Relaxed structures: Sn3GeSe8

One point defect at a time was put into Sn3GeSe8: Se vacancy (site 1 of 4); Sn vacancy (site 1 of 2). The perfect cell has 24 atoms. Its lattice was held, and the atoms relaxed.

Sn3GeSe8 (C2/m), relaxed in PBE+D3(BJ) (VASP):
{"group": "C2/m", "cell": {"a": 24.757, "b": 3.788, "c": 6.561, "beta": 105.27}, "sites": [["Ge", "2a", 0, 0, 0], ["Se", "4i", 0.0635, 0.5, 0.2177], ["Se", "4i", 0.065, 0, 0.7455], ["Se", "4i", 0.1821, 0, 0.515], ["Se", "4i", 0.1828, 0.5, 0.0175], ["Sn", "2d", 0, 0.5, 0.5], ["Sn", "4i", 0.2496, 0.5, 0.7499]]}

A neutral Se vacancy (site 1 of 4) in Sn3GeSe8 (C2/m), 24-atom cell, relaxed in PBE+D3(BJ) (VASP):
23
Lattice="0 7.5758 0 1.6245 -3.7879 -6.3563 -12.3771 1.894 0.2014" pbc="T T T"
Ge -10.71 1.849 -6.109
Se -6.219 3.825 -6.109
Ge -10.76 5.647 -6.115
Se -6.355 -0.136 -5.894
Sn -4.682 -1.863 -4.793
Se -9.545 -0.102 -4.736
Se -0.388 -0.015 -4.689
Sn -4.975 1.901 -4.681
Se -9.505 3.749 -4.726
Se -0.418 3.759 -4.697
Se -3.593 0.022 -3.194
Se -3.696 3.831 -3.244
Sn 0.797 5.636 -3.149
Se -7.141 1.588 -2.986
Sn -11.56 3.757 -2.949
Sn -6.249 3.994 -1.749
Sn -5.6 0.179 -1.373
Se -10.365 1.851 -1.415
Se -10.311 5.633 -1.426
Se -1.204 1.892 -1.344
Se -1.2 5.622 -1.305
Se -4.474 2.271 -0.273
Se -4.548 5.715 -0.104

A neutral Sn vacancy (site 1 of 2) in Sn3GeSe8 (C2/m), 24-atom cell, relaxed in PBE+D3(BJ) (VASP):
23
Lattice="0 7.5758 0 1.6245 -3.7879 -6.3563 -12.3771 1.894 0.2014" pbc="T T T"
Se -6.241 3.77 -6.136
Se -6.307 0.108 -6.029
Se -0.451 3.313 -5.097
Se -9.499 3.817 -4.758
Sn -4.999 -1.889 -4.678
Sn -4.88 1.906 -4.652
Se 0.048 -0.635 -4.361
Se -10.147 0.208 -4.351
Se -3.621 -0.051 -3.193
Sn 0.812 1.894 -3.178
Se -3.679 3.806 -3.213
Se -7.131 5.733 -2.962
Se -7.074 1.876 -2.942
Se -0.606 5.474 -1.804
Se -10.801 6.317 -1.794
Sn -5.873 3.776 -1.503
Sn -5.754 7.571 -1.477
Se -1.254 1.865 -1.397
Se -10.301 2.369 -1.058
Se -4.446 5.574 -0.126
Ge 0 0 0
Se -4.512 1.912 -0.019
Ge 0 3.788 0
